Tetragonal LaPt2Sn2 from first principles

This crystal was modelled from LaPt2Ge2 (P4/nmm) by replacing Ge by Sn.

The geometry is from r2SCAN (VASP, 500 eV cutoff) under symmetry constraints. Values from PBEsol (VASP) and the machine-learned potential PET-OMAD-S follow a separate relaxation.

Computing times, on virtual CPUs of a shared AMD EPYC server
Method | k-points | One run
r2SCAN (VASP) | 7×7×3 | 3.5 min on 4 CPUs
PBEsol (VASP) | 7×7×3 | 2.7 min on 2 CPUs
MS-B86bl (VASP) | 7×7×3 | 8.1 min on 2 CPUs
PET-OMAD-S | n/a | under 1 s on 1 CPU
One run is the wall time to compute the 10-atom cell from scratch, at fixed geometry with those k-points, plus any analysis of its bands, orbitals and charges, which differs between methods.

A machine-learned potential finds that this structure, once disturbed, distorts and gains at least 16 meV per atom. The density of states is a broadened average over interpolated bands, and can be 20% or more from the value at the Fermi level itself.

The crystal is tetragonal (P4/nmm). Its primitive cell in extended XYZ format, in Å:
10
Lattice="4.6269 0 0 0 4.6269 0 0 0 10.6326" pbc="T T T"
Sn 0 0 5.316
Sn 2.313 2.313 5.316
Sn 2.313 0 9.282
Sn 0 2.313 1.35
La 2.313 0 2.58
La 0 2.313 8.053
Pt 0 0 0
Pt 2.313 2.313 0
Pt 2.313 0 6.669
Pt 0 2.313 3.963

Formation energy (eV/atom): r2SCAN gives −0.984, PBEsol gives −0.911, PET-OMAD-S gives −0.883
Volume per atom (Å³): r2SCAN gives 22.76, PBEsol gives 22.24, PET-OMAD-S gives 22.27
Density of states at E_F (states/eV per atom): r2SCAN gives 0.50, PBEsol gives 0.56

It has no band gap in r2SCAN.

At 0 K, PET-OMAD-S finds it unstable, with imaginary vibration at the zone centre (down to 44i cm⁻¹).